Relaxed structures: Hf2ZrSnSe8

Biaxial strain was applied to a sheet of Hf2ZrSnSe8 in its plane. Positive strain is tensile. Only the atoms relaxed in the strained cells.

A sheet of Hf2ZrSnSe8, -1% biaxial strain in its plane, relaxed in PBEsol (VASP):
12
Lattice="6.4449 3.7084 0 -6.4449 3.7084 0 0 0 16.1742" pbc="T T F"
Se -1.111 1.881 6.481
Se -4.252 3.708 6.49
Se 2.162 3.708 6.51
Se -1.111 5.536 6.481
Sn 0 0 8.087
Hf -3.222 1.854 8.087
Hf 3.222 1.854 8.087
Zr 0 3.708 8.087
Se 1.111 1.881 9.693
Se -2.162 3.708 9.664
Se 4.252 3.708 9.684
Se 1.111 5.536 9.693

A sheet of Hf2ZrSnSe8, -0.5% biaxial strain in its plane, relaxed in PBEsol (VASP):
12
Lattice="6.4775 3.7271 0 -6.4775 3.7271 0 0 0 16.1742" pbc="T T F"
Se -1.117 1.891 6.49
Se -4.273 3.727 6.499
Se 2.173 3.727 6.518
Se -1.117 5.564 6.49
Sn 0 0 8.087
Hf -3.239 1.864 8.087
Hf 3.239 1.864 8.087
Zr 0 3.727 8.087
Se 1.117 1.891 9.684
Se -2.173 3.727 9.657
Se 4.273 3.727 9.676
Se 1.117 5.564 9.684

A sheet of Hf2ZrSnSe8, +0.5% biaxial strain in its plane, relaxed in PBEsol (VASP):
12
Lattice="6.5426 3.7646 0 -6.5426 3.7646 0 0 0 16.1742" pbc="T T F"
Se -1.129 1.91 6.507
Se -4.315 3.765 6.515
Se 2.195 3.765 6.533
Se -1.129 5.619 6.507
Sn 0 0 8.087
Hf -3.271 1.882 8.087
Hf 3.271 1.882 8.087
Zr 0 3.765 8.087
Se -2.195 3.765 9.641
Se 1.129 1.91 9.667
Se 4.315 3.765 9.659
Se 1.129 5.619 9.667

A sheet of Hf2ZrSnSe8, +1% biaxial strain in its plane, relaxed in PBEsol (VASP):
12
Lattice="6.5751 3.7833 0 -6.5751 3.7833 0 0 0 16.1742" pbc="T T F"
Se -1.134 1.919 6.516
Se -4.336 3.783 6.524
Se 2.206 3.783 6.542
Se -1.134 5.647 6.516
Sn 0 0 8.087
Hf -3.288 1.892 8.087
Hf 3.288 1.892 8.087
Zr 0 3.783 8.087
Se -2.206 3.783 9.633
Se 1.134 1.919 9.658
Se 4.336 3.783 9.65
Se 1.134 5.647 9.658
